Relaxed structures: Au2Al

A uniaxial stress strained Au2Al along [110]. Positive strain is tensile. The atoms and the rest of the lattice relaxed, so that the only stress is the imposed one.

Au2Al (I4/mmm), relaxed in r2SCAN+D3(BJ)-ATM (our DFT code):
{"group": "I4/mmm", "cell": {"a": 3.332, "c": 8.776}, "sites": [["Al", "2a", 0, 0, 0], ["Au", "4e", 0, 0, 0.3438]]}

Au2Al (I4/mmm), -0.8% uniaxial strain along [110], relaxed in r2SCAN (our DFT code):
{"group": "Fmmm", "cell": {"a": 4.692, "b": 4.74, "c": 8.823}, "sites": [["Al", "4a", 0, 0, 0], ["Au", "8i", 0, 0, 0.3441]]}

Au2Al (I4/mmm), -0.8% uniaxial strain along [110], relaxed in PBEsol (our DFT code):
{"group": "Fmmm", "cell": {"a": 4.672, "b": 4.719, "c": 8.764}, "sites": [["Al", "4a", 0, 0, 0], ["Au", "8i", 0, 0, 0.3435]]}

Au2Al (I4/mmm), -0.8% uniaxial strain along [110], relaxed in OFR2 (VASP):
{"group": "Fmmm", "cell": {"a": 4.679, "b": 4.726, "c": 8.752}, "sites": [["Al", "4a", 0, 0, 0], ["Au", "8i", 0, 0, 0.3436]]}

Au2Al (I4/mmm), -0.8% uniaxial strain along [110], relaxed in r2SCAN+D3(BJ)-ATM (our DFT code):
{"group": "Fmmm", "cell": {"a": 4.675, "b": 4.72, "c": 8.811}, "sites": [["Al", "4a", 0, 0, 0], ["Au", "8i", 0, 0, 0.3442]]}

Au2Al (I4/mmm), -0.8% uniaxial strain along [110], relaxed in HSE06 (our DFT code):
{"group": "Fmmm", "cell": {"a": 4.67, "b": 4.728, "c": 8.905}, "sites": [["Al", "4a", 0, 0, 0], ["Au", "8i", 0, 0, 0.3445]]}

Au2Al (I4/mmm), +0.8% uniaxial strain along [110], relaxed in r2SCAN (our DFT code):
{"group": "Fmmm", "cell": {"a": 4.72, "b": 4.767, "c": 8.761}, "sites": [["Al", "4a", 0, 0, 0], ["Au", "8i", 0, 0, 0.3434]]}

Au2Al (I4/mmm), +0.8% uniaxial strain along [110], relaxed in PBEsol (our DFT code):
{"group": "Fmmm", "cell": {"a": 4.703, "b": 4.748, "c": 8.698}, "sites": [["Al", "4a", 0, 0, 0], ["Au", "8i", 0, 0, 0.3427]]}

Au2Al (I4/mmm), +0.8% uniaxial strain along [110], relaxed in OFR2 (VASP):
{"group": "Fmmm", "cell": {"a": 4.709, "b": 4.755, "c": 8.686}, "sites": [["Al", "4a", 0, 0, 0], ["Au", "8i", 0, 0, 0.3428]]}

Au2Al (I4/mmm), +0.8% uniaxial strain along [110], relaxed in r2SCAN+D3(BJ)-ATM (our DFT code):
{"group": "Fmmm", "cell": {"a": 4.705, "b": 4.75, "c": 8.743}, "sites": [["Al", "4a", 0, 0, 0], ["Au", "8i", 0, 0, 0.3434]]}

Au2Al (I4/mmm), +0.8% uniaxial strain along [110], relaxed in HSE06 (our DFT code) (doubtful: the k-mesh, or the interpolation on it, may be too coarse):
{"group": "Fmmm", "cell": {"a": 4.686, "b": 4.746, "c": 8.871}, "sites": [["Al", "4a", 0, 0, 0], ["Au", "8i", 0, 0, 0.3442]]}

Au2Al (I4/mmm), +1.6% uniaxial strain along [110], relaxed in r2SCAN (our DFT code):
{"group": "Fmmm", "cell": {"a": 4.71, "b": 4.805, "c": 8.733}, "sites": [["Al", "4a", 0, 0, 0], ["Au", "8i", 0, 0, 0.3431]]}

Au2Al (I4/mmm), +1.6% uniaxial strain along [110], relaxed in PBEsol (our DFT code):
{"group": "Fmmm", "cell": {"a": 4.693, "b": 4.786, "c": 8.671}, "sites": [["Al", "4a", 0, 0, 0], ["Au", "8i", 0, 0, 0.3424]]}

Au2Al (I4/mmm), +1.6% uniaxial strain along [110], relaxed in LDA (GPAW):
{"group": "Fmmm", "cell": {"a": 4.657, "b": 4.75, "c": 8.683}, "sites": [["Al", "4a", 0, 0, 0], ["Au", "8i", 0, 0, 0.343]]}

Au2Al (I4/mmm), +1.6% uniaxial strain along [110], relaxed in OFR2 (VASP):
{"group": "Fmmm", "cell": {"a": 4.699, "b": 4.793, "c": 8.658}, "sites": [["Al", "4a", 0, 0, 0], ["Au", "8i", 0, 0, 0.3425]]}

Au2Al (I4/mmm), +1.6% uniaxial strain along [110], relaxed in r2SCAN+D3(BJ)-ATM (our DFT code):
{"group": "Fmmm", "cell": {"a": 4.696, "b": 4.788, "c": 8.713}, "sites": [["Al", "4a", 0, 0, 0], ["Au", "8i", 0, 0, 0.3431]]}

Au2Al (I4/mmm), +1.6% uniaxial strain along [110], relaxed in HSE06 (our DFT code) (doubtful: the k-mesh, or the interpolation on it, may be too coarse):
{"group": "Fmmm", "cell": {"a": 4.658, "b": 4.783, "c": 8.868}, "sites": [["Al", "4a", 0, 0, 0], ["Au", "8i", 0, 0, 0.3442]]}

Au2Al (I4/mmm), +1.6% uniaxial strain along [110], other dimensions held, relaxed in r2SCAN (our DFT code):
{"group": "Fmmm", "cell": {"a": 4.73, "b": 4.805, "c": 8.792}, "sites": [["Al", "4a", 0, 0, 0], ["Au", "8i", 0, 0, 0.3435]]}

Au2Al (I4/mmm), +1.6% uniaxial strain along [110], other dimensions held, relaxed in PBEsol (our DFT code):
{"group": "Fmmm", "cell": {"a": 4.71, "b": 4.786, "c": 8.731}, "sites": [["Al", "4a", 0, 0, 0], ["Au", "8i", 0, 0, 0.3428]]}

Au2Al (I4/mmm), +1.6% uniaxial strain along [110], other dimensions held, relaxed in OFR2 (VASP):
{"group": "Fmmm", "cell": {"a": 4.717, "b": 4.793, "c": 8.718}, "sites": [["Al", "4a", 0, 0, 0], ["Au", "8i", 0, 0, 0.3429]]}

Au2Al (I4/mmm), +1.6% uniaxial strain along [110], other dimensions held, relaxed in r2SCAN+D3(BJ)-ATM (our DFT code):
{"group": "Fmmm", "cell": {"a": 4.712, "b": 4.788, "c": 8.776}, "sites": [["Al", "4a", 0, 0, 0], ["Au", "8i", 0, 0, 0.3435]]}

Au2Al (I4/mmm), +1.6% uniaxial strain along [110], other dimensions held, relaxed in HSE06 (our DFT code):
{"group": "Fmmm", "cell": {"a": 4.708, "b": 4.783, "c": 8.885}, "sites": [["Al", "4a", 0, 0, 0], ["Au", "8i", 0, 0, 0.3441]]}
